Relaxed structures: NaBi

In NaBi, every Na atom was replaced by Li or Pb. Each began in the structure of NaBi, and the atoms and the lattice relaxed within its symmetry.

NaBi (P4/mmm), relaxed in PW91 (VASP):
{"group": "P4/mmm", "cell": {"a": 3.447, "c": 4.915}, "sites": [["Bi", "1a", 0, 0, 0], ["Na", "1d", 0.5, 0.5, 0.5]]}

NaBi (P4/mmm), relaxed in r2SCAN+SOC (our DFT code):
{"group": "P4/mmm", "cell": {"a": 3.469, "c": 4.768}, "sites": [["Bi", "1a", 0, 0, 0], ["Na", "1d", 0.5, 0.5, 0.5]]}

NaBi (P4/mmm), relaxed in optB88-vdW (SIESTA):
{"group": "P4/mmm", "cell": {"a": 3.465, "c": 4.842}, "sites": [["Bi", "1a", 0, 0, 0], ["Na", "1d", 0.5, 0.5, 0.5]]}

LiBi (P4/mmm), relaxed in PBE (GPAW):
{"group": "P4/mmm", "cell": {"a": 3.387, "c": 4.18}, "sites": [["Bi", "1a", 0, 0, 0], ["Li", "1d", 0.5, 0.5, 0.5]]}

LiBi (P4/mmm), relaxed in PW91 (VASP):
{"group": "P4/mmm", "cell": {"a": 3.396, "c": 4.196}, "sites": [["Bi", "1a", 0, 0, 0], ["Li", "1d", 0.5, 0.5, 0.5]]}

LiBi (P4/mmm), relaxed in r2SCAN+SOC (our DFT code):
{"group": "P4/mmm", "cell": {"a": 3.389, "c": 4.196}, "sites": [["Bi", "1a", 0, 0, 0], ["Li", "1d", 0.5, 0.5, 0.5]]}

LiBi (P4/mmm), relaxed in optB88-vdW (SIESTA):
{"group": "P4/mmm", "cell": {"a": 3.414, "c": 4.187}, "sites": [["Bi", "1a", 0, 0, 0], ["Li", "1d", 0.5, 0.5, 0.5]]}

PbBi (P4/mmm), relaxed in PBE (GPAW):
{"group": "P4/mmm", "cell": {"a": 3.53, "c": 5.148}, "sites": [["Bi", "1a", 0, 0, 0], ["Pb", "1d", 0.5, 0.5, 0.5]]}

PbBi (P4/mmm), relaxed in PW91 (VASP):
{"group": "P4/mmm", "cell": {"a": 3.536, "c": 5.154}, "sites": [["Bi", "1a", 0, 0, 0], ["Pb", "1d", 0.5, 0.5, 0.5]]}

PbBi (P4/mmm), relaxed in optB88-vdW (SIESTA):
{"group": "P4/mmm", "cell": {"a": 3.573, "c": 5.19}, "sites": [["Bi", "1a", 0, 0, 0], ["Pb", "1d", 0.5, 0.5, 0.5]]}

PbBi (P4/mmm), held on the lattice of NaBi, relaxed in PBE (GPAW):
{"group": "P4/mmm", "cell": {"a": 3.443, "c": 4.911}, "sites": [["Bi", "1a", 0, 0, 0], ["Pb", "1d", 0.5, 0.5, 0.5]]}

PbBi (P4/mmm), held on the lattice of NaBi, relaxed in PW91 (VASP):
{"group": "P4/mmm", "cell": {"a": 3.447, "c": 4.916}, "sites": [["Bi", "1a", 0, 0, 0], ["Pb", "1d", 0.5, 0.5, 0.5]]}

PbBi (P4/mmm), held on the lattice of NaBi, relaxed in optB88-vdW (SIESTA):
{"group": "P4/mmm", "cell": {"a": 3.465, "c": 4.842}, "sites": [["Bi", "1a", 0, 0, 0], ["Pb", "1d", 0.5, 0.5, 0.5]]}
